Computed properties of Sr2HfZrS5O (Cm)

This crystal was modelled from Sr2HfTiO6 (I4/m; itself made from SrTiO3 by substitution) by replacing Ti by Zr, then replacing 83.3% of the O by S in an ordered pattern.

How was it computed?
The geometry is from LDA (Quantum ESPRESSO, 45 Ry cutoff) under symmetry constraints. Single-point runs followed with BLYP (VASP). Values from the machine-learned potential MACE-MPA-0 follow a separate relaxation.

Computing times, on virtual CPUs of a shared server
Method | k-points | One run
LDA (Quantum ESPRESSO) | 6×6×6 | 3.7 min on 8 CPUs
BLYP (VASP) | 6×6×6 | not given
MACE-MPA-0 | n/a | under 1 s on 1 CPU
One run is the wall time to compute the 10-atom cell from scratch, at fixed geometry with those k-points, plus any analysis of its bands, orbitals and charges, which differs between methods.

A machine-learned potential finds that this structure, once disturbed, distorts and gains at least 25 meV per atom. The formation energy's elemental references include the S8 molecule.

Where are the atoms?
data_Sr2HfZrS5O
_symmetry_space_group_name_H-M 'Cm'
_symmetry_Int_Tables_number 8
_cell_length_a 8.716
_cell_length_b 9.93
_cell_length_c 6.465
_cell_angle_alpha 90
_cell_angle_beta 132.35
_cell_angle_gamma 90
loop_
_atom_site_label
_atom_site_fract_x
_atom_site_fract_y
_atom_site_fract_z
S1 0.3217 0 0.1419
S2 0.1781 0 0.5015
S3 0.8222 0 0.4985
O1 0.6828 0 0.8684
S4 0.4898 0.2491 0.9801
Zr1 0.9715 0 0.9924
Sr1 0.0111 0.2732 0.5228
Hf1 0.5217 0 0.9914

What does the calculation predict?
Property | Method and value
Band gap (eV) | LDA gives 0.49, BLYP gives 0.64
Formation energy (eV/atom) | LDA gives −2.211, MACE-MPA-0 gives −2.020
Volume per atom (Å³) | LDA gives 20.68, MACE-MPA-0 gives 22.02
Harmonic-mean electron mass (m_e) | BLYP gives 0.363

In LDA the gap is indirect; the valence edge is mainly S p; the conduction edge is mainly Zr d and Hf d.

What is known of its stability?
At 0 K, MACE-MPA-0 finds it unstable, with imaginary vibration at the zone centre (down to 71i cm⁻¹).